Sr2PtCu (R3m)

This crystal was derived from Sr2NiCu (R3m) by replacing Ni by Pt.

Our DFT code relaxed the cell in PBEsol, with our DFT code's soft PAW datasets, plane waves to 420 eV, Gaussian smearing of 0.1 eV. A copy was also relaxed with the hybrid HSE06 (our DFT code), the machine-learned potential MACE-MPA-0 and r2SCAN (our DFT code).

Computing times, on virtual CPUs of a shared AMD EPYC server
Method | k-points | One run
PBEsol (our DFT code) | 10×10×10 | 51 s on 1 CPU
r2SCAN (our DFT code) | 10×10×10 | 55 s on 1 CPU
SCAN+rVV10 (VASP) | 10×10×10 | not given
HSE06 (our DFT code) | 8×8×8 | 48 s on 8 CPUs
MACE-MPA-0 | n/a | under 1 s on 1 CPU
One run is the wall time to compute the 4-atom cell from scratch, at fixed geometry with those k-points, plus any analysis of its bands, orbitals and charges, which differs between methods.

HSE06 tends to make a metal's bands too wide and its moments too large, so a GGA is often nearer to measurement. The density of states is a broadened average over interpolated bands, and can be 20% or more from the value at the Fermi level itself.

The crystal is trigonal (R3m). Its primitive cell in JSON:
{"lattice_angstrom": [[-2.1667, 3.7528, 0.0], [2.1667, 3.7528, 0.0], [2.1667, -1.2509, -7.6107]], "species": ["Pt", "Cu", "Sr", "Sr"], "fractional": [[0.8363, 0.5818, 0.2545], [0.5038, 0.2481, 0.2556], [0.0037, 0.9982, 0.0055], [0.3364, 0.8318, 0.5046]]}

At 0 K, PBEsol finds no imaginary vibration at the zone centre.

Property | Method and value
Formation energy (eV/atom) | PBEsol gives −0.438, HSE06 gives −0.507, MACE-MPA-0 gives −0.489, r2SCAN gives −0.522
Volume per atom (Å³) | PBEsol gives 30.94, HSE06 gives 32.73, MACE-MPA-0 gives 32.49, r2SCAN gives 32.14
Bulk modulus (GPa) | PBEsol gives 28, MACE-MPA-0 gives 22, r2SCAN gives 27
Density of states at E_F (states/eV per atom) | PBEsol gives 0.69, HSE06 gives 0.66, r2SCAN gives 0.69
Shear modulus (GPa) | PBEsol gives 11, MACE-MPA-0 gives 11, r2SCAN gives 11
Debye temperature from elasticity (K) | PBEsol gives 149, MACE-MPA-0 gives 147, r2SCAN gives 148

It has no band gap in PBEsol. It has none in HSE06 either.